Crystal record: ScAl3Ga4S12 (R3)

ScAl3Ga4S12 was modelled from InGaO3 (R3c; itself made from Ga2O3 by substitution) by replacing O by S, then replacing In by Sc, then replacing 75% of the Sc by Al in an ordered pattern.

The geometry is from PBE (VASP, 450 eV cutoff) under symmetry constraints. Single-point runs followed with the hybrid HSE06 (VASP). Values from the machine-learned potential PET-OMat-S follow a separate relaxation.

Computing times, on virtual CPUs of a shared server
Method | k-points | One run
PBE (VASP) | 4×4×4 | 3.5 min on 2 CPUs
mBJ (VASP) | 4×4×4 | 7.7 min on 4 CPUs
HSE06 (VASP) | 2×2×2 | 6.2 min on 6 CPUs
PET-OMat-S | n/a | under 1 s on 1 CPU
One run is the wall time to compute the 20-atom cell from scratch, at fixed geometry with those k-points, plus any analysis of its bands, orbitals and charges, which differs between methods.

The formation energy's elemental references include the S8 molecule.

data_ScAl3Ga4S12
_symmetry_space_group_name_H-M 'R3'
_symmetry_Int_Tables_number 146
_cell_length_a 6.194
_cell_length_b 6.194
_cell_length_c 33.649
_cell_angle_alpha 90
_cell_angle_beta 90
_cell_angle_gamma 120
loop_
_atom_site_label
_atom_site_fract_x
_atom_site_fract_y
_atom_site_fract_z
S1 0.0386 0.3673 0.2948
S2 0.0056 0.3068 0.1255
S3 0.3476 0.3238 0.2076
S4 0.0261 0.659 0.0437
Ga1 0 0 0.0718
Ga2 0 0 0.5714
Ga3 0 0 0.3241
Ga4 0 0 0.8217
Al1 0 0 0.1721
Al2 0 0 0.6751
Al3 0 0 0.4247
Sc1 0 0 0.9245

At 0 K, PET-OMat-S finds no imaginary vibration in a supercell of 80 atoms. Its PBE energy of mixing from ScGaS3 and AlGaS3 in the R3c structure is +6 meV/atom.

Method | Band gap (eV) | Formation energy (eV/atom) | Volume per atom (Å³) | Bulk modulus (GPa)
PBE | 1.27 | −0.845 | 18.63 | n/a
HSE06 | 2.22 | n/a | n/a | n/a
PET-OMat-S | n/a | −0.843 | 18.65 | 86

In PBE the gap is nearly direct in this ordered cell; the valence edge is mainly S p; the conduction edge is mainly Ga s, S p and S s.